MnAgGe (I4/mmm)

This crystal was modelled from HfAgGe (I4/mmm; itself made from HfCuGe by substitution) by replacing Hf by Mn.

We optimised the atoms and lattice with plane-wave PBEsol in VASP, keeping the symmetry. For comparison we relaxed it with the machine-learned potential PET-OMat-S.

Computing times, on virtual CPUs of a shared server
Method | k-points | One run
PBEsol (VASP) | 9×9×9 | 3.2 min on 2 CPUs
PET-OMat-S | n/a | under 1 s on 1 CPU
One run is the wall time to compute the 6-atom cell from scratch, at fixed geometry with those k-points, plus any analysis of its bands, orbitals and charges, which differs between methods.

A machine-learned potential finds that this structure, once disturbed, distorts and gains at least 17 meV per atom. The density of states is a broadened average over interpolated bands, and can be 20% or more from the value at the Fermi level itself. The formation energy's elemental references include antiferromagnetic fcc Mn. Bulk MnAgGe was computed with parallel spins. At its relaxed geometry under PBEsol, the lower of two antiparallel starts ends about 20 meV per magnetic atom higher, and no other order was tried.

The crystal is tetragonal (I4/mmm). Its primitive cell in JSON:
{"lattice_angstrom": [[0.0, -3.7263, 0.0], [-3.7263, 0.0, 0.0], [-1.8631, -1.8631, -6.7807]], "species": ["Ge", "Ge", "Ag", "Ag", "Mn", "Mn"], "fractional": [[0.1509, 0.1509, 0.6982], [0.8491, 0.8491, 0.3018], [0.0, 0.5, 0.0], [0.5, 0.0, 0.0], [0.3292, 0.3292, 0.3417], [0.6708, 0.6708, 0.6583]]}

Property | PBEsol | PET-OMat-S
Formation energy (eV/atom) | 0.179 | 0.160
Spin moment per atom (μB) | 1.03 | n/a
Volume per atom (Å³) | 15.69 | 16.78
Bulk modulus (GPa) | n/a | 61
Density of states at E_F (states/eV per atom) | 0.42 | n/a

It has no band gap in PBEsol.

At 0 K, PET-OMat-S finds it unstable, with imaginary vibration in a supercell of 24 atoms (down to 26i cm⁻¹). In PBEsol it is unstable against its elements.